MgPb4S4Se (R3m)

The starting structure is that of PbS (Fm-3m), with 1/5 of the Pb replaced by Mg and 1/5 of the S replaced by Se in one ordered arrangement.

VASP relaxed the cell in HSE06, with PBE PAW potentials (Mg, S, Se, Pb_d), a 450 eV cutoff, Gaussian smearing of 0.02 eV, 25% exact exchange screened at 0.2 1/Å, and energies, forces and stresses corrected to twice the k-points along each axis by r2SCAN's change. A copy was also relaxed with r2SCAN (VASP) and the machine-learned potential PET-OMAD-S.

Computing times, on virtual CPUs of a shared AMD EPYC server
Method | k-points | One run
HSE06 (VASP) | 3×3×3 | 5.9 min on 8 CPUs
r2SCAN (VASP) | 7×7×7 | 5.1 min on 4 CPUs
mBEEF (VASP) | 7×7×7 | 6.8 min on 2 CPUs
TPSS (VASP) | 7×7×7 | 28 min on 1 CPU
PET-OMAD-S | n/a | under 1 s on 1 CPU
One run is the wall time to compute the 10-atom cell from scratch, at fixed geometry with those k-points, plus any analysis of its bands, orbitals and charges, which differs between methods. Semilocal runs correct the energies, forces and stresses of HSE06 (VASP) for a coarse k-mesh, and a single run's time leaves them out.

Spin-orbit coupling is left out of the properties listed below, though the crystal holds Pb. The formation energy's elemental references include the S8 molecule. The HSE06 k-mesh is coarse, which can put its gap about 0.1 eV off.

The crystal is trigonal, R3m (No. 160, hexagonal axes), with a = 4.131 Å, c = 51.258 Å. Its sites are Mg 3a (0, 0, 0.3977); S 3a (0, 0, 0.3028), 3a (0, 0, 0.9008), 3a (0, 0, 0.4989), 3a (0, 0, 0.7058); Se 3a (0, 0, 0.0938); Pb 3a (0, 0, 0.0029), 3a (0, 0, 0.6010), 3a (0, 0, 0.1990), 3a (0, 0, 0.7972).

Property | Method and value
Band gap (eV) | HSE06 gives 0.82, r2SCAN gives 0.65
Formation energy (eV/atom) | HSE06 gives −0.712, r2SCAN gives −0.821, PET-OMAD-S gives −0.691
Volume per atom (Å³) | HSE06 gives 25.25, r2SCAN gives 25.39, PET-OMAD-S gives 24.57
Bulk modulus (GPa) | PET-OMAD-S gives 55

In HSE06 the gap is indirect; the valence edge is mainly S p and Pb s. PBEsol in the program VASP disagrees on the band gap, giving 0.21 eV. Local-orbital WC in the program SIESTA disagrees on the band gap, giving 0.35 eV.

At 0 K, PET-OMAD-S finds no imaginary vibration in a supercell of 40 atoms.